Relaxed structures: YAgS2

In YAgS2, every S atom was replaced by Se or Te. Each began in the structure of YAgS2, and the atoms and the lattice relaxed within its symmetry.

YAgS2 (P2/m), relaxed in AM05 (VASP):
{"group": "P2/m", "cell": {"a": 6.499, "b": 4.004, "c": 6.91, "beta": 90.69}, "sites": [["Ag", "2m", 0.3964, 0, 0.6872], ["S", "2m", 0.2223, 0, 0.3348], ["S", "2n", 0.226, 0.5, 0.8391], ["Y", "1a", 0, 0, 0], ["Y", "1f", 0, 0.5, 0.5]]}

YAgS2 (P2/m), relaxed in LDA (CP2K):
{"group": "P2/m", "cell": {"a": 6.401, "b": 3.96, "c": 6.804, "beta": 91.24}, "sites": [["Ag", "2m", 0.3958, 0, 0.6892], ["S", "2m", 0.2218, 0, 0.3354], ["S", "2n", 0.2302, 0.5, 0.8445], ["Y", "1a", 0, 0, 0], ["Y", "1f", 0, 0.5, 0.5]]}

YAgSe2 (P2/m), relaxed in LDA (CP2K):
{"group": "P2/m", "cell": {"a": 6.677, "b": 4.114, "c": 7.068, "beta": 90.12}, "sites": [["Ag", "2m", 0.3834, 0, 0.6722], ["Se", "2m", 0.2276, 0, 0.3271], ["Se", "2n", 0.2362, 0.5, 0.8451], ["Y", "1a", 0, 0, 0], ["Y", "1f", 0, 0.5, 0.5]]}

YAgTe2 (P2/m), relaxed in AM05 (VASP):
{"group": "P2/m", "cell": {"a": 7.16, "b": 4.423, "c": 7.614, "beta": 91.39}, "sites": [["Ag", "2m", 0.371, 0, 0.3433], ["Te", "2m", 0.2384, 0, 0.6809], ["Te", "2n", 0.2438, 0.5, 0.1604], ["Y", "1a", 0, 0, 0], ["Y", "1f", 0, 0.5, 0.5]]}

YAgTe2 (P2/m), relaxed in LDA (CP2K):
{"group": "P2/m", "cell": {"a": 7.078, "b": 4.371, "c": 7.524, "beta": 91.45}, "sites": [["Ag", "2m", 0.3715, 0, 0.3444], ["Te", "2m", 0.2376, 0, 0.6834], ["Te", "2n", 0.248, 0.5, 0.1565], ["Y", "1a", 0, 0, 0], ["Y", "1f", 0, 0.5, 0.5]]}

YAgSe2 (P2/m), held on the lattice of YAgS2, relaxed in PBEsol (our DFT code):
{"group": "P2/m", "cell": {"a": 6.483, "b": 3.997, "c": 6.888, "beta": 91.13}, "sites": [["Ag", "2m", 0.3758, 0, 0.6747], ["Se", "2m", 0.2328, 0, 0.3257], ["Se", "2n", 0.2532, 0.5, 0.8633], ["Y", "1a", 0, 0, 0], ["Y", "1f", 0, 0.5, 0.5]]}

YAgSe2 (P2/m), held on the lattice of YAgS2, relaxed in LDA (CP2K):
{"group": "P2/m", "cell": {"a": 6.402, "b": 3.96, "c": 6.805, "beta": 91.2}, "sites": [["Ag", "2m", 0.373, 0, 0.6748], ["Se", "2m", 0.2332, 0, 0.3245], ["Se", "2n", 0.2564, 0.5, 0.8673], ["Y", "1a", 0, 0, 0], ["Y", "1f", 0, 0.5, 0.5]]}
